Computed properties of Ge2BiIn3S8 (C222)

This crystal was built from Ge2BiSb3Te8 (C222; itself made from GeSb2Te4 by substitution) by replacing Te by S, then replacing Sb by In.

PBE: plane-wave DFT (VASP), gave the structure
PET-OMat-S: machine-learned potential, relaxed for itself

Computing times, on virtual CPUs of a shared server
Method | k-points | One run
PBE (VASP) | 5×5×4 | 2.9 min on 4 CPUs
PET-OMat-S | n/a | under 1 s on 1 CPU
One run is the wall time to compute the 14-atom cell from scratch, at fixed geometry with those k-points, plus any analysis of its bands, orbitals and charges, which differs between methods.

A machine-learned potential finds that this structure, once disturbed, distorts and gains at least 45 meV per atom. The density of states is a broadened average over interpolated bands, and can be 20% or more from the value at the Fermi level itself. The formation energy's elemental references include the S8 molecule.

Formation energy (eV/atom): PBE gives −0.288, PET-OMat-S gives −0.301
Volume per atom (Å³): PBE gives 22.90, PET-OMat-S gives 22.82
Density of states within 0.4 eV of E_F (states/eV per atom): PBE gives 0.13

It has no band gap in PBE.

At 0 K, PET-OMat-S finds it unstable, with imaginary vibration at the zone centre (down to 145i cm⁻¹).

data_Ge2BiIn3S8
_symmetry_space_group_name_H-M 'C222'
_symmetry_Int_Tables_number 21
_cell_length_a 7.784
_cell_length_b 10.583
_cell_length_c 7.784
_cell_angle_alpha 90
_cell_angle_beta 90
_cell_angle_gamma 90
loop_
_atom_site_label
_atom_site_fract_x
_atom_site_fract_y
_atom_site_fract_z
Ge1 0.25 0.25 0.7467
In1 0.25 0.25 0.2488
In2 0 0.5 0
S1 0 0.2598 0
S2 0.2516 0.0057 0.2421
S3 0 0.2604 0.5
Bi1 0 0 0.5